Relaxed structures: Mn3Si

In Mn3Si, one Mn atom in 24 (next to 8 Mn) was replaced by In, Sn or Sb. All runs used one cell of 32 atoms, in which the atoms and the lattice relaxed.

Sn substituting for Mn (next to 8 Mn) in Mn3Si (Fm-3m), 1 in 24, spin-polarized, relaxed in PBEsol (VASP) (doubtful):
{"group": "Fm-3m", "cell": {"a": 11.231}, "sites": [["Mn", "4b", 0, 0, 0.5], ["Mn", "24d", 0, 0.25, 0.25], ["Mn", "32f", 0.125, 0.125, 0.375], ["Mn", "32f", 0.1286, 0.1286, 0.1286], ["Si", "8c", 0.25, 0.25, 0.25], ["Si", "24e", 0, 0, 0.2551], ["Sn", "4a", 0, 0, 0]]}

Sn substituting for Mn (next to 8 Mn) in Mn3Si (Fm-3m), 1 in 24, spin-polarized, relaxed in LDA (our DFT code) (doubtful):
{"group": "Fm-3m", "cell": {"a": 11.086}, "sites": [["Mn", "4b", 0, 0, 0.5], ["Mn", "24d", 0, 0.25, 0.25], ["Mn", "32f", 0.1249, 0.1249, 0.3751], ["Mn", "32f", 0.1289, 0.1289, 0.1289], ["Si", "8c", 0.25, 0.25, 0.25], ["Si", "24e", 0, 0, 0.2549], ["Sn", "4a", 0, 0, 0]]}

Sn substituting for Mn (next to 8 Mn) in Mn3Si (Fm-3m), 1 in 24, spin-polarized, relaxed in r2SCAN (our DFT code) (doubtful):
{"group": "Fm-3m", "cell": {"a": 11.371}, "sites": [["Mn", "4b", 0, 0, 0.5], ["Mn", "24d", 0, 0.25, 0.25], ["Mn", "32f", 0.1249, 0.1249, 0.3751], ["Mn", "32f", 0.1283, 0.1283, 0.1283], ["Si", "8c", 0.25, 0.25, 0.25], ["Si", "24e", 0, 0, 0.2534], ["Sn", "4a", 0, 0, 0]]}

Sb substituting for Mn (next to 8 Mn) in Mn3Si (Fm-3m), 1 in 24, spin-polarized, relaxed in PBEsol (VASP) (doubtful):
{"group": "Fm-3m", "cell": {"a": 11.223}, "sites": [["Mn", "4b", 0, 0, 0.5], ["Mn", "24d", 0, 0.25, 0.25], ["Mn", "32f", 0.125, 0.125, 0.375], ["Mn", "32f", 0.1277, 0.1277, 0.1277], ["Sb", "4a", 0, 0, 0], ["Si", "8c", 0.25, 0.25, 0.25], ["Si", "24e", 0, 0, 0.2563]]}

Sb substituting for Mn (next to 8 Mn) in Mn3Si (Fm-3m), 1 in 24, spin-polarized, relaxed in LDA (our DFT code) (doubtful):
{"group": "Fm-3m", "cell": {"a": 11.085}, "sites": [["Mn", "4b", 0, 0, 0.5], ["Mn", "24d", 0, 0.25, 0.25], ["Mn", "32f", 0.1251, 0.1251, 0.3749], ["Mn", "32f", 0.1279, 0.1279, 0.1279], ["Sb", "4a", 0, 0, 0], ["Si", "8c", 0.25, 0.25, 0.25], ["Si", "24e", 0, 0, 0.2563]]}

Sb substituting for Mn (next to 8 Mn) in Mn3Si (Fm-3m), 1 in 24, spin-polarized, relaxed in r2SCAN (our DFT code) (doubtful):
{"group": "Fm-3m", "cell": {"a": 11.355}, "sites": [["Mn", "4b", 0, 0, 0.5], ["Mn", "24d", 0, 0.25, 0.25], ["Mn", "32f", 0.1248, 0.1248, 0.3752], ["Mn", "32f", 0.1274, 0.1274, 0.1274], ["Sb", "4a", 0, 0, 0], ["Si", "8c", 0.25, 0.25, 0.25], ["Si", "24e", 0, 0, 0.2546]]}
